Relaxed structures: SnReS3Se

Biaxial strain was applied to SnReS3Se in the (0001) plane. Positive strain is tensile. The atoms and the rest of the lattice relaxed, so that the only stress is the imposed one.

SnReS3Se (P3m1), -1.5% biaxial strain in the (0001) plane, relaxed in PBE+D3(BJ):
{"group": "P3m1", "cell": {"a": 3.394, "c": 23.847}, "sites": [["Re", "1c", "2/3", "1/3", 0.375], ["Re", "1c", "2/3", "1/3", 0.8766], ["S", "1a", 0, 0, 0.4333], ["S", "1a", 0, 0, 0.8173], ["S", "1a", 0, 0, 0.9358], ["S", "1c", "2/3", "1/3", 0.0535], ["S", "1c", "2/3", "1/3", 0.1923], ["S", "1c", "2/3", "1/3", 0.7002], ["Se", "1a", 0, 0, 0.3081], ["Se", "1c", "2/3", "1/3", 0.5537], ["Sn", "1a", 0, 0, 0.1225], ["Sn", "1a", 0, 0, 0.6315]]}

SnReS3Se (P3m1), -0.75% biaxial strain in the (0001) plane, relaxed in PBE+D3(BJ):
{"group": "P3m1", "cell": {"a": 3.42, "c": 23.769}, "sites": [["Re", "1c", "2/3", "1/3", 0.3753], ["Re", "1c", "2/3", "1/3", 0.8765], ["S", "1a", 0, 0, 0.4333], ["S", "1a", 0, 0, 0.8174], ["S", "1a", 0, 0, 0.9356], ["S", "1c", "2/3", "1/3", 0.0535], ["S", "1c", "2/3", "1/3", 0.1922], ["S", "1c", "2/3", "1/3", 0.7], ["Se", "1a", 0, 0, 0.3086], ["Se", "1c", "2/3", "1/3", 0.5539], ["Sn", "1a", 0, 0, 0.1224], ["Sn", "1a", 0, 0, 0.6313]]}

SnReS3Se (P3m1), +0.75% biaxial strain in the (0001) plane, relaxed in PBE+D3(BJ):
{"group": "P3m1", "cell": {"a": 3.471, "c": 23.559}, "sites": [["Re", "1c", "2/3", "1/3", 0.3761], ["Re", "1c", "2/3", "1/3", 0.8761], ["S", "1a", 0, 0, 0.4339], ["S", "1a", 0, 0, 0.8171], ["S", "1a", 0, 0, 0.9349], ["S", "1c", "2/3", "1/3", 0.0533], ["S", "1c", "2/3", "1/3", 0.1923], ["S", "1c", "2/3", "1/3", 0.6995], ["Se", "1a", 0, 0, 0.3097], ["Se", "1c", "2/3", "1/3", 0.5541], ["Sn", "1a", 0, 0, 0.1223], ["Sn", "1a", 0, 0, 0.6307]]}

SnReS3Se (P3m1), +1.5% biaxial strain in the (0001) plane, relaxed in PBE+D3(BJ):
{"group": "P3m1", "cell": {"a": 3.497, "c": 23.44}, "sites": [["Re", "1c", "2/3", "1/3", 0.3766], ["Re", "1c", "2/3", "1/3", 0.8758], ["S", "1a", 0, 0, 0.4344], ["S", "1a", 0, 0, 0.8168], ["S", "1a", 0, 0, 0.9346], ["S", "1c", "2/3", "1/3", 0.0531], ["S", "1c", "2/3", "1/3", 0.1924], ["S", "1c", "2/3", "1/3", 0.6993], ["Se", "1a", 0, 0, 0.3103], ["Se", "1c", "2/3", "1/3", 0.5541], ["Sn", "1a", 0, 0, 0.1223], ["Sn", "1a", 0, 0, 0.6303]]}

SnReS3Se (P3m1), +1.5% biaxial strain in the (0001) plane, other dimensions held, relaxed in PBE+D3(BJ):
{"group": "P3m1", "cell": {"a": 3.497, "c": 23.677}, "sites": [["Re", "1c", "2/3", "1/3", 0.3763], ["Re", "1c", "2/3", "1/3", 0.8759], ["S", "1a", 0, 0, 0.4336], ["S", "1a", 0, 0, 0.8174], ["S", "1a", 0, 0, 0.9342], ["S", "1c", "2/3", "1/3", 0.0539], ["S", "1c", "2/3", "1/3", 0.1919], ["S", "1c", "2/3", "1/3", 0.6987], ["Se", "1a", 0, 0, 0.3106], ["Se", "1c", "2/3", "1/3", 0.5547], ["Sn", "1a", 0, 0, 0.1225], ["Sn", "1a", 0, 0, 0.6304]]}
